Relaxed structures: AuCuSn2

In AuCuSn2, every Cu atom was replaced by Co or Ag. Each began in the structure of AuCuSn2, and the atoms and the lattice relaxed within its symmetry.

AuAgSn2 (Pmma), held on the lattice of AuCuSn2, relaxed in PBEsol (GPAW):
{"group": "Pmma", "cell": {"a": 5.354, "b": 4.207, "c": 7.296}, "sites": [["Ag", "2d", 0, 0.5, 0.5], ["Au", "2a", 0, 0, 0], ["Sn", "2e", 0.25, 0, 0.6647], ["Sn", "2f", 0.25, 0.5, 0.168]]}
